Gd3ZnGe2 (Pnma)

The starting structure is that of Pr3CoGe2 (Pnma), with Pr replaced by Gd, and Co replaced by Zn.

Method
VASP relaxed the atoms and the lattice in PBE+U, with PBE PAW potentials (Zn, Ge_d, Gd), a 520 eV cutoff, Gaussian smearing of 0.1 eV, U = 6 eV on Gd f and 2×6×2 k-points along the computed cell's own vectors. The spins are collinear and spin–orbit coupling is left out, so no moment has an orbital part. An atom's moment is the part within a sphere round it, so the atoms' moments needn't add up to the cell's. In a test, a search of spin orders like the one below ended with antiparallel spins for three in four known antiferromagnets, and with parallel ones for seven in eight ferromagnets.

Computing times, on virtual CPUs of a shared server
Method | k-points | Work | Runs | Total CPU time
PBE+U (VASP) | 2×6×2 | 1 cell of 24 atoms, relaxed | 5 | 74 h
A total includes any relaxation, mostly from another method's geometry, and further runs for band edges, spin states, other properties or references, whose cells and meshes can differ.

The PBE+U formation energy is against the pure elements, each relaxed by the same method, and has no fitted corrections. In a test on known compounds, such values lay typically 0.05 eV per atom from measured enthalpies, and over 0.18 in one case of ten. It doesn't show whether the crystal is stable against other compounds.

Results
Property | Method and value
Net spin moment of the 24-atom cell | PBE+U gives 89.92 μB
Formation energy | PBE+U gives −0.682 eV/atom
Volume | PBE+U gives 24.19 Å³ per atom

In PBE+U the state given has parallel spins, and no gap or one of under 0.1 eV. Its spins started with sizes of 7 μB on Gd. The crystal was first relaxed from a start with parallel spins, and two other patterns of signs were then tried at that geometry. The first state is the one given. The nearest other had antiparallel spins that don't cancel, with a net moment of 75.48 μB for this cell, and lay 11 meV per atom of Gd above it. An order that wasn't tried may lie lower. The relaxation kept the symmetry of the atoms and their starting spins. Any distortions of under 0.02 Å were then averaged out.

Structure
The crystal is orthorhombic, Pnma (No. 62), with a = 11.751 Å, b = 4.251 Å, c = 11.622 Å. These and the sites are of the conventional cell, and the computed one has 24 atoms.

Element | Site | Position | Spin moment in PBE+U (μB)
Zn | 4c | 0.1364, 1/4, 0.1377 | 0.00
Ge | 4c | 0.0232, 3/4, 0.1813 | −0.06
Ge | 4c | 0.3090, 1/4, 0.0009 | −0.07
Gd | 4c | 0.3742, 1/4, 0.4349 | 7.00
Gd | 4c | 0.0553, 1/4, 0.3811 | 7.03
Gd | 4c | 0.2009, 1/4, 0.6963 | 7.01